Monoclinic K2TiCl2I4 from first principles

This crystal was built from K2HfCl2I4 (C2/m) by replacing Hf by Ti.

Our DFT code relaxed the cell in r2SCAN, with our DFT code's soft PAW datasets, plane waves to 500 eV, Gaussian smearing of 0.02 eV. That geometry also served for G0W0@PBEsol (VASP). A copy was also relaxed with PBEsol (our DFT code).

Computing times, on virtual CPUs of a shared AMD EPYC server
Method | k-points | One run
r2SCAN (our DFT code) | 4×4×4 | 75 s on 1 CPU
PBEsol (our DFT code) | 4×4×4 | 44 s on 1 CPU
r2SCAN+D3(BJ)-ATM (our DFT code) | 4×4×4 | 30 s on 1 CPU
PBE0 (our DFT code) | 2×2×2 | 58 s on 1 CPU
HSE06 (our DFT code) | 2×2×2 | 51 s on 1 CPU
G0W0@PBEsol (VASP) | 2×2×2 | not given
evGW@r2SCAN (VASP) | 2×2×2 | not given
One run is the wall time to compute the 9-atom cell from scratch, at fixed geometry with those k-points, plus any analysis of its bands, orbitals and charges, which differs between methods. Semilocal runs correct the energies, forces and stresses of PBE0 (our DFT code) and HSE06 (our DFT code) for a coarse k-mesh, and a single run's time leaves them out.

The G0W0@PBEsol gap is rough, as its basis and k-mesh aren't fully converged. Spin-orbit coupling is left out of the properties listed below, though the crystal holds I. The formation energy's elemental references include the I2 molecule.

The crystal is monoclinic (C2/m). Its primitive cell in POSCAR format:
K2TiCl2I4
1.0
-3.9902 -4.0335 -4.972
-3.9902 4.0335 -4.972
8.0378 0 -0.0092
Cl K I Ti
2 2 4 1
Direct
0.2289 0.2289 0.1816
0.7711 0.7711 0.8184
0.2498 0.2498 0.7927
0.7502 0.7502 0.2073
0.7863 0.2744 0.2728
0.2137 0.7256 0.7272
0.7256 0.2137 0.7272
0.2744 0.7863 0.2728
0 0 0

At 0 K, r2SCAN finds a vibration that is very soft or unstable.

Band gap (eV): r2SCAN gives 0.99, G0W0@PBEsol gives 2.55, PBEsol gives 0.67
Formation energy (eV/atom): r2SCAN gives −1.618, PBEsol gives −1.460
Volume per atom (Å³): r2SCAN gives 35.85, PBEsol gives 33.87
Harmonic-mean hole mass (m_e): r2SCAN gives 0.91, PBEsol gives 0.85

In r2SCAN the gap is nearly direct; the valence edge is mainly I p; the conduction edge is mainly Ti d. evGW@r2SCAN tends to overestimate gaps. The self-consistent evGW@r2SCAN in the program VASP gives a band gap of 3.78 eV.